Triclinic Fe2SbAsS2 from first principles

The starting structure is that of FeSbS (P2_1/c), with half of the Sb replaced by As in one ordered arrangement.

GPAW relaxed the cell in PBEsol, with GPAW's PBE PAW data sets, plane waves to 550 eV, Gaussian smearing of 0.02 eV. A copy was also relaxed with the machine-learned potential MACE-MPA-0.

Computing times, on virtual CPUs of a shared server
Method | k-points | One run
PBEsol (GPAW) | 4×5×5 | 90 s on 8 CPUs
MACE-MPA-0 | n/a | under 1 s on 1 CPU
One run is the wall time to compute the 12-atom cell from scratch, at fixed geometry with those k-points, plus any analysis of its bands, orbitals and charges, which differs between methods.

The properties listed below are for a state with no moment on Fe. The formation energy's elemental references include the S8 molecule.

Property | Method and value
Band gap (eV) | PBEsol gives 0.55
Formation energy (eV/atom) | PBEsol gives −0.534, MACE-MPA-0 gives −0.383
Volume per atom (Å³) | PBEsol gives 15.03, MACE-MPA-0 gives 15.46
Bulk modulus (GPa) | MACE-MPA-0 gives 126
Harmonic-mean electron mass (m_e) | PBEsol gives 1.218
Highest TO phonon at Γ (cm⁻¹) | MACE-MPA-0 gives 396

In PBEsol the gap is indirect; the valence edge is mainly Fe d; the conduction edge is mainly Fe d.

At 0 K, PBEsol in the program VASP finds no imaginary vibration at the zone centre.

The crystal is triclinic, P-1 (No. 2), with a = 5.733 Å, b = 5.834 Å, c = 5.838 Å, α = 67.5°, β = 88.7°, γ = 89.1°. Its sites are S 2i (0.639, 0.172, 0.645), 2i (0.135, 0.324, 0.352); Fe 2i (0.018, 0.707, 0.292), 2i (0.491, 0.194, 0.298); As 2i (0.868, 0.126, 0.147); Sb 2i (0.637, 0.632, 0.145).